Relaxed structures: YSc2Ga3N6

One point defect at a time was put into YSc2Ga3N6: N vacancy (site 1 of 2); N vacancy (site 2 of 2); Ga vacancy (site 1 of 2). The perfect cell has 36 atoms. Its lattice was held, and the atoms relaxed.

YSc2Ga3N6 (C2/m), relaxed in r2SCAN (our DFT code):
{"group": "C2/m", "cell": {"a": 5.463, "b": 9.591, "c": 5.299, "beta": 109.08}, "sites": [["Ga", "2a", 0, 0, 0], ["Ga", "4g", 0, 0.3265, 0], ["N", "4i", 0.2399, 0, 0.7694], ["N", "8j", 0.2433, 0.1733, 0.238], ["Sc", "4h", 0, 0.1666, 0.5], ["Y", "2d", 0, 0.5, 0.5]]}

YSc2Ga3N6 (C2/m), relaxed in PBEsol (our DFT code):
{"group": "C2/m", "cell": {"a": 5.458, "b": 9.552, "c": 5.275, "beta": 109.4}, "sites": [["Ga", "2a", 0, 0, 0], ["Ga", "4g", 0, 0.3276, 0], ["N", "4i", 0.2409, 0, 0.7686], ["N", "8j", 0.2428, 0.1732, 0.2394], ["Sc", "4h", 0, 0.1667, 0.5], ["Y", "2d", 0, 0.5, 0.5]]}

YSc2Ga3N6 (C2/m), relaxed in vdW-DF3-opt1 (Quantum ESPRESSO):
{"group": "C2/m", "cell": {"a": 5.466, "b": 9.605, "c": 5.276, "beta": 109.08}, "sites": [["Ga", "2a", 0, 0, 0], ["Ga", "4g", 0, 0.3266, 0], ["N", "4i", 0.2386, 0, 0.7679], ["N", "8j", 0.244, 0.1736, 0.2397], ["Sc", "4h", 0, 0.1666, 0.5], ["Y", "2d", 0, 0.5, 0.5]]}

YSc2Ga3N6 (C2/m), relaxed in r2SCAN+D3(BJ) (our DFT code):
{"group": "C2/m", "cell": {"a": 5.451, "b": 9.536, "c": 5.288, "beta": 109.38}, "sites": [["Ga", "2a", 0, 0, 0], ["Ga", "4g", 0, 0.3274, 0], ["N", "4i", 0.2414, 0, 0.7701], ["N", "8j", 0.2421, 0.1732, 0.2378], ["Sc", "4h", 0, 0.1667, 0.5], ["Y", "2d", 0, 0.5, 0.5]]}

A neutral N vacancy (site 1 of 2) in YSc2Ga3N6 (C2/m), 36-atom cell, relaxed in r2SCAN (our DFT code):
35
Lattice="-0.9546 -4.7954 -5.0169 -0.9546 4.7954 -5.0169 7.2396 0 -4.9445" pbc="T T T"
N 5.39 -3.142 -11.164
N 2.633 -1.656 -11.153
N -0.201 -0.011 -11.158
N 2.658 1.652 -11.168
N 5.295 0.007 -11.106
N 5.394 3.139 -11.134
Ga 6.23 -4.672 -10.035
Ga 3.514 -3.124 -9.975
Ga 3.541 0.021 -9.978
Ga 6.258 1.593 -10.012
Ga 3.575 3.138 -9.98
N 1.765 -3.146 -8.795
N 4.471 -1.67 -8.792
N 1.871 0.022 -8.813
N 4.467 1.682 -8.776
N 4.604 4.76 -8.793
Y -0.057 -0.002 -7.561
Sc 5.394 -3.201 -7.467
Sc 2.676 -1.595 -7.492
Y 5.395 0.001 -7.48
Sc 2.642 1.591 -7.474
Sc -0.069 3.192 -7.515
Y 2.657 4.789 -7.478
Sc 5.332 3.188 -7.425
N 0.869 -1.656 -6.207
N 0.843 1.649 -6.198
N 3.518 0.009 -6.107
Ga 1.79 -3.113 -4.994
Ga -0.955 -1.646 -5.041
Ga 1.782 -0.048 -5.001
Ga 1.752 3.117 -4.984
N 0.07 0.014 -3.865
N -0.049 -3.13 -3.84
N 2.68 -1.656 -3.803
Sc 0.931 1.564 -2.523

A neutral N vacancy (site 1 of 2) in YSc2Ga3N6 (C2/m), 36-atom cell, relaxed in PBEsol (our DFT code):
35
Lattice="-0.9436 -4.7759 -4.9818 -0.9436 4.7759 -4.9818 7.2438 0 -4.9266" pbc="T T T"
Sc 4.465 1.59 -12.401
N 5.413 -3.129 -11.114
N 2.66 -1.655 -11.101
N -0.163 -0.022 -11.077
N 5.317 0 -11.056
N 2.68 1.644 -11.109
N 5.421 3.132 -11.075
Ga 6.25 -4.677 -9.969
Ga 3.549 -3.131 -9.917
Ga 3.571 0.027 -9.917
Ga 3.58 3.134 -9.926
N 1.851 0.004 -8.774
N 1.744 -3.126 -8.739
N 4.47 -1.663 -8.739
N 4.459 1.669 -8.722
N 4.594 4.751 -8.749
Y -0.046 0.008 -7.487
Sc 2.683 -1.591 -7.439
Y 5.406 -0.002 -7.445
Sc 2.659 1.585 -7.441
Sc 5.34 3.173 -7.386
N 0.88 -1.656 -6.174
N 0.867 1.645 -6.161
N 3.53 0.007 -6.079
Ga 1.794 -3.12 -4.963
Ga -0.943 -1.628 -5.003
Ga 1.788 -0.03 -4.969
Ga -0.936 1.636 -4.997
Ga 1.81 3.13 -4.978
N -0.052 -3.12 -3.805
N 2.68 -1.652 -3.779
N 0.07 0.007 -3.833
Sc 0.893 -1.6 -2.497
Y 3.619 -0.004 -2.466
Sc 0.935 1.542 -2.488

A neutral N vacancy (site 1 of 2) in YSc2Ga3N6 (C2/m), 36-atom cell, relaxed in r2SCAN+D3(BJ) (our DFT code):
35
Lattice="-0.9399 -4.7681 -4.9948 -0.9399 4.7681 -4.9948 7.2372 0 -4.9435" pbc="T T T"
Sc 4.465 1.587 -12.44
N 5.409 -3.126 -11.134
N 2.664 -1.651 -11.124
N -0.157 -0.019 -11.099
N 5.315 0.001 -11.08
N 2.683 1.642 -11.133
N 5.419 3.125 -11.099
Ga 6.247 -4.666 -10
Ga 3.582 3.127 -9.955
Ga 3.549 -3.12 -9.948
Ga 3.568 0.023 -9.948
N 1.753 -3.121 -8.773
N 4.471 -1.66 -8.77
N 1.86 0.008 -8.802
N 4.461 1.666 -8.756
N 4.597 4.743 -8.781
Sc 2.684 -1.588 -7.464
Y -0.044 0.001 -7.515
Y 5.403 -0.001 -7.466
Sc 2.659 1.582 -7.461
Sc 5.344 3.17 -7.417
N 0.885 -1.651 -6.182
N 0.869 1.642 -6.166
N 3.529 0.007 -6.091
Ga 1.793 -3.111 -4.978
Ga -0.94 -1.63 -5.017
Ga 1.788 -0.031 -4.985
Ga -0.94 1.62 -5.018
Ga 1.805 3.12 -4.989
N 0.071 0.008 -3.851
N -0.048 -3.114 -3.821
N 2.678 -1.649 -3.796
Sc 0.893 -1.596 -2.496
Y 3.613 -0.003 -2.472
Sc 0.929 1.55 -2.503

A neutral N vacancy (site 2 of 2) in YSc2Ga3N6 (C2/m), 36-atom cell, relaxed in r2SCAN (our DFT code):
35
Lattice="-0.9546 -4.7954 -5.0169 -0.9546 4.7954 -5.0169 7.2396 0 -4.9445" pbc="T T T"
Sc 4.451 -1.586 -12.465
Sc 4.451 1.586 -12.465
N 5.388 -3.137 -11.154
N 2.646 -1.642 -11.156
N 2.646 1.642 -11.156
N 5.388 3.137 -11.154
N -0.16 0 -11.126
N 5.297 0 -11.096
Ga 3.566 -3.151 -9.976
Ga 6.255 -1.652 -9.96
Ga 3.503 0 -9.965
Ga 6.255 1.652 -9.96
Ga 3.566 3.151 -9.976
N 1.733 -3.108 -8.815
N 4.469 -1.698 -8.773
N 4.469 1.698 -8.773
N 1.733 3.108 -8.815
Sc 2.716 -1.643 -7.478
Y -0.082 0 -7.531
Y 5.392 0 -7.472
Sc 2.716 1.643 -7.478
N 0.88 -1.638 -6.21
N 0.88 1.638 -6.21
N 3.501 0 -6.122
Ga 1.724 -3.055 -5.045
Ga 1.756 0 -5.031
Ga 7.231 0 -4.954
Ga 1.724 3.055 -5.045
N 0.059 0 -3.858
N -0.041 -3.126 -3.824
N 5.518 0 -3.811
N -0.041 3.126 -3.824
Sc 0.887 -1.601 -2.509
Y 3.616 0 -2.489
Sc 0.887 1.601 -2.509

A neutral N vacancy (site 2 of 2) in YSc2Ga3N6 (C2/m), 36-atom cell, relaxed in PBEsol (our DFT code):
35
Lattice="-0.9436 -4.7759 -4.9818 -0.9436 4.7759 -4.9818 7.2438 0 -4.9266" pbc="T T T"
Sc 4.471 -1.582 -12.393
Sc 4.471 1.582 -12.393
N 5.413 -3.125 -11.097
N 2.671 -1.634 -11.099
N 2.671 1.634 -11.099
N 5.413 3.125 -11.097
N -0.122 0 -11.045
N 5.319 0 -11.04
Ga 3.585 -3.143 -9.919
Ga 6.274 -1.637 -9.903
Ga 3.522 0 -9.909
Ga 6.274 1.637 -9.903
Ga 3.585 3.143 -9.919
N 1.745 -3.093 -8.756
N 1.745 3.093 -8.756
N 4.474 -1.683 -8.718
N 4.474 1.683 -8.718
Y -0.073 0 -7.476
Sc 2.728 -1.642 -7.429
Y 5.404 0 -7.43
Sc 2.728 1.642 -7.429
N 0.896 -1.633 -6.178
N 0.896 1.633 -6.178
N 3.512 0 -6.1
Ga 1.737 -3.061 -5.016
Ga 1.766 0 -5
Ga 1.737 3.061 -5.016
Ga 7.236 0 -4.933
N -0.041 -3.115 -3.789
N 0.061 0 -3.828
N 5.514 0 -3.797
N -0.041 3.115 -3.789
Sc 0.89 -1.597 -2.492
Y 3.619 0 -2.491
Sc 0.89 1.597 -2.492

A neutral N vacancy (site 2 of 2) in YSc2Ga3N6 (C2/m), 36-atom cell, relaxed in vdW-DF3-opt1 (Quantum ESPRESSO):
35
Lattice="-0.96 -4.8027 -4.9954 -0.96 4.8027 -4.9954 7.2388 0 -4.9155" pbc="T T T"
Sc 4.443 -1.583 -12.389
Sc 4.443 1.583 -12.389
N 5.382 -3.142 -11.111
N 2.631 -1.647 -11.118
N -0.171 0 -11.087
N 2.631 1.647 -11.118
N 5.382 3.142 -11.111
N 5.286 0 -11.042
Ga 3.566 -3.159 -9.925
Ga 6.239 -1.654 -9.904
Ga 3.431 0 -9.89
Ga 6.239 1.654 -9.904
Ga 3.566 3.159 -9.925
N 1.73 -3.105 -8.769
N 1.73 3.105 -8.769
N 4.481 -1.726 -8.712
N 4.481 1.726 -8.712
Y -0.09 0 -7.496
Sc 2.723 -1.65 -7.443
Y 5.39 0 -7.446
Sc 2.723 1.65 -7.443
N 0.879 -1.639 -6.195
N 0.879 1.639 -6.195
N 3.488 0 -6.114
Ga 1.715 -3.059 -5.023
Ga 1.748 0 -5.014
Ga 1.715 3.059 -5.023
Ga 7.231 0 -4.924
N -0.041 -3.128 -3.8
N 0.066 0 -3.831
N 5.522 0 -3.785
N -0.041 3.128 -3.8
Sc 0.885 -1.605 -2.495
Y 3.612 0 -2.488
Sc 0.885 1.605 -2.495

A neutral N vacancy (site 2 of 2) in YSc2Ga3N6 (C2/m), 36-atom cell, relaxed in r2SCAN+D3(BJ) (our DFT code):
35
Lattice="-0.9399 -4.7681 -4.9948 -0.9399 4.7681 -4.9948 7.2372 0 -4.9435" pbc="T T T"
Sc 4.473 -1.578 -12.429
Sc 4.473 1.578 -12.429
N 5.411 -3.12 -11.123
N 2.674 -1.631 -11.117
N -0.121 0 -11.073
N 5.323 0 -11.066
N 2.674 1.631 -11.117
N 5.411 3.12 -11.123
Ga 3.583 -3.138 -9.948
Ga 6.272 -1.634 -9.937
Ga 3.528 0 -9.936
Ga 6.272 1.634 -9.937
Ga 3.583 3.138 -9.948
N 1.744 -3.091 -8.787
N 4.471 -1.68 -8.754
N 4.471 1.68 -8.754
N 1.744 3.091 -8.787
Sc 2.724 -1.632 -7.456
Y -0.059 0 -7.506
Y 5.4 0 -7.454
Sc 2.724 1.632 -7.456
N 0.898 -1.63 -6.187
N 0.898 1.63 -6.187
N 3.517 0 -6.103
Ga 1.737 -3.051 -5.028
Ga 1.768 0 -5.012
Ga 7.228 0 -4.951
Ga 1.737 3.051 -5.028
N -0.04 -3.109 -3.809
N 0.061 0 -3.845
N 5.509 0 -3.812
N -0.04 3.109 -3.809
Sc 0.89 -1.593 -2.5
Y 3.615 0 -2.49
Sc 0.89 1.593 -2.5

A neutral Ga vacancy (site 1 of 2) in YSc2Ga3N6 (C2/m), 36-atom cell, spin-polarized, relaxed in r2SCAN (our DFT code):
35
Lattice="-0.9546 -4.7954 -5.0169 -0.9546 4.7954 -5.0169 7.2396 0 -4.9445" pbc="T T T"
Sc 4.442 1.594 -12.482
Y 1.676 -0.069 -12.282
N 5.388 -3.139 -11.164
N 2.791 -1.715 -11.187
N 5.366 3.133 -11.167
N 5.308 0.006 -11.142
Ga 3.507 -3.16 -9.913
Ga 3.608 0.003 -9.931
Ga 3.518 3.157 -9.931
N 4.473 -1.662 -8.78
N 1.966 0.089 -8.79
N 4.45 1.657 -8.783
N 1.739 3.145 -8.756
Y -0.032 -0.069 -7.737
Sc 2.648 -1.621 -7.545
Y 5.397 0.002 -7.465
Sc -0.049 3.175 -7.458
Sc 5.397 3.186 -7.465
Sc 2.649 1.606 -7.383
N 0.797 1.536 -6.276
N 0.86 -1.65 -6.246
N 3.597 -3.101 -6.145
N 3.499 -0.008 -6.099
Ga -0.919 -1.638 -5.071
Ga -0.908 1.636 -5.089
Ga 1.777 -2.998 -4.993
Ga 7.185 0.003 -4.999
Ga 1.777 0.141 -4.993
N 0.055 -0.008 -3.887
N -0.043 -3.101 -3.84
N 5.485 0.006 -3.788
N -0.193 3.081 -3.816
N 2.757 1.536 -3.71
Sc 0.904 1.606 -2.602
N 1.588 0.089 -1.195

A neutral Ga vacancy (site 1 of 2) in YSc2Ga3N6 (C2/m), 36-atom cell, spin-polarized, relaxed in PBEsol (our DFT code) (doubtful):
35
Lattice="-0.9436 -4.7759 -4.9818 -0.9436 4.7759 -4.9818 7.2438 0 -4.9266" pbc="T T T"
Sc 4.464 1.59 -12.408
Y 1.7 -0.066 -12.197
N 5.408 -3.125 -11.102
N 2.821 -1.702 -11.114
N 5.338 0.006 -11.088
N 5.39 3.122 -11.113
Ga 3.615 -0.014 -9.878
Ga 3.535 3.145 -9.868
Ga 3.511 -3.16 -9.85
N 4.482 -1.654 -8.722
N 1.975 0.112 -8.731
N 4.463 1.651 -8.733
N 1.748 3.14 -8.699
Y -0.016 -0.066 -7.693
Sc 2.656 -1.607 -7.508
Y 5.407 0.008 -7.427
Sc -0.029 3.169 -7.401
Sc 5.407 3.179 -7.427
Sc 2.659 1.608 -7.319
N 0.652 -4.664 -6.178
N 0.879 -1.636 -6.21
N 0.814 1.531 -6.25
N 3.615 -3.084 -6.121
N 3.518 -0.013 -6.067
Ga -0.884 1.616 -5.059
Ga 1.786 -3.027 -4.963
Ga -0.908 -1.63 -5.04
Ga 7.2 -0.014 -4.976
Ga 1.786 0.109 -4.963
N 0.053 -0.013 -3.86
N -0.044 -3.084 -3.805
N 5.477 0.006 -3.765
N -0.194 3.074 -3.794
N 2.757 1.531 -3.677
Sc 0.912 1.608 -2.608

A neutral Ga vacancy (site 1 of 2) in YSc2Ga3N6 (C2/m), 36-atom cell, spin-polarized, relaxed in r2SCAN+D3(BJ) (our DFT code):
35
Lattice="-0.9399 -4.7681 -4.9948 -0.9399 4.7681 -4.9948 7.2372 0 -4.9435" pbc="T T T"
Sc 4.464 1.586 -12.444
Y 1.706 -0.067 -12.247
N 5.413 -3.118 -11.135
N 2.815 -1.699 -11.147
N 5.333 0.008 -11.109
N 5.39 3.118 -11.136
Ga 3.521 -3.149 -9.882
Ga 3.619 0.006 -9.906
Ga 3.538 3.145 -9.903
N 4.479 -1.65 -8.758
N 1.968 0.096 -8.77
N 4.455 1.65 -8.759
N 1.747 3.133 -8.736
Y -0.014 -0.067 -7.698
Sc 2.662 -1.607 -7.526
Y 5.404 0.005 -7.449
Sc 2.663 1.6 -7.355
Sc -0.03 3.161 -7.424
Sc 5.404 3.169 -7.449
N 0.664 -4.672 -6.18
N 0.885 -1.635 -6.215
N 0.819 1.532 -6.247
N 3.614 -3.087 -6.133
N 3.515 -0.009 -6.086
Ga -0.89 1.619 -5.068
Ga 1.786 -3.018 -4.978
Ga -0.906 -1.623 -5.047
Ga 7.19 0.006 -4.993
Ga 1.786 0.095 -4.978
N 0.056 -0.009 -3.869
N -0.042 -3.087 -3.822
N 5.475 0.008 -3.79
N -0.184 3.069 -3.803
N 2.753 1.532 -3.709
Sc 0.909 1.6 -2.601
